Crystal record: Mo9NiSi6 (I-42m)

The starting structure is Materials Project mp-1219304.

VASP relaxed the atoms and the lattice in PBE, with PBE PAW potentials (Si, Ni_pv, Mo_pv), a 520 eV cutoff, Gaussian smearing of 0.1 eV and 6×6×6 k-points along the computed cell's own vectors. The spins are collinear and spin–orbit coupling is left out, so no moment has an orbital part. An atom's moment is the part within a sphere round it, so the atoms' moments needn't add up to the cell's.

Computing times, on virtual CPUs of a shared Intel Xeon server
Method | k-points | Work | Runs | Total CPU time
PBE (VASP) | 6×6×6 | 1 cell of 16 atoms, relaxed | 3 | 53 min
A total includes any relaxation, mostly from another method's geometry, and further runs for band edges, spin states, other properties or references, whose cells and meshes can differ.

The PBE formation energy is against the pure elements, each relaxed by the same method, and has no fitted corrections. In a test on known compounds, such values lay typically 0.05 eV per atom from measured enthalpies, and over 0.18 in one case of ten. It doesn't show whether the crystal is stable against other compounds.

The crystal is tetragonal, I-42m (No. 121), with a = 9.580 Å, c = 4.922 Å. These and the sites are of the conventional cell, and the computed one has 16 atoms.

Element | Site | Position | Spin moment in PBE (μB)
Si | 8i | 0.1606, 0.1606, 0.2286 | 0.00
Si | 4c | 0, 1/2, 0 | 0.00
Ni | 2a | 0, 0, 0 | 0.00
Mo | 16j | 0.2246, 0.4220, 0.2490 | 0.00
Mo | 2b | 0, 0, 1/2 | 0.00

Property | Method and value
Net spin moment of the 16-atom cell | PBE gives 0.00 μB
Formation energy | PBE gives −0.384 eV/atom
Volume | PBE gives 14.12 Å³ per atom

In PBE the state given has no atom with a moment of 0.1 μB or more, and no gap or one of under 0.1 eV. Its spins started with sizes of 1.5 μB on Ni. The crystal was relaxed from a start with parallel spins. No antiparallel start was tried, and one might keep its moments. The relaxation kept the symmetry of the atoms and their starting spins. Any distortions of under 0.02 Å were then averaged out.